Orthorhombic Ca2GeAs2 from first principles

This crystal was modelled from Ca2GeP2 (Cmc21) by replacing P by As.

Method
We optimised the atoms and lattice with plane-wave HSE06 in VASP, keeping the symmetry. We then ran rSCAN (VASP) on the result. For comparison we relaxed it with r2SCAN (VASP) and the machine-learned potential PET-OMat-S.

Computing times, on virtual CPUs of a shared Intel Xeon server
Method | k-points | One run
HSE06 (VASP) | 3×2×3 | 6.3 min on 12 CPUs
r2SCAN (VASP) | 6×4×6 | 2.9 min on 4 CPUs
rSCAN (VASP) | 6×4×6 | 10 min on 1 CPU
PET-OMat-S | n/a | under 1 s on 1 CPU
One run is the wall time to compute the 10-atom cell from scratch, at fixed geometry with those k-points, plus any analysis of its bands, orbitals and charges, which differs between methods. Semilocal runs correct the energies, forces and stresses of HSE06 (VASP) for a coarse k-mesh, and a single run's time leaves them out.

The HSE06 k-mesh is coarse, which can put its gap about 0.1 eV off.

Properties
Property | Method and value
Band gap (eV) | HSE06 gives 0.54, r2SCAN gives 0.31, rSCAN gives 0.30
Formation energy (eV/atom) | HSE06 gives −0.872, r2SCAN gives −0.945, PET-OMat-S gives −0.797
Volume per atom (Å³) | HSE06 gives 24.46, r2SCAN gives 24.43, PET-OMat-S gives 24.81
Bulk modulus (GPa) | PET-OMat-S gives 44
Harmonic-mean electron mass (m_e) | r2SCAN gives 0.298
Harmonic-mean hole mass (m_e) | r2SCAN gives 0.25

PBEsol in the program VASP disagrees on the band gap, giving 0.00 eV. AK13 in the program VASP disagrees on the band gap, giving 0.80 eV.

Stability
At 0 K, PET-OMat-S finds no imaginary vibration in a supercell of 80 atoms.

Structure
The crystal is orthorhombic (Cmc21). Its primitive cell in POSCAR format:
Ca2GeAs2
1.0
3.9553 0 0
0 0 6.3463
1.9777 -9.7458 0
As Ca Ge
4 4 2
Direct
0.1886 0.2867 0.6229
0.8114 0.7867 0.3771
0.4217 0.3214 0.1566
0.5783 0.8214 0.8434
0.0378 0.4915 0.9244
0.9622 0.9915 0.0756
0.1935 0.8005 0.613
0.8065 0.3005 0.387
0.3888 0.6972 0.2224
0.6112 0.1972 0.7776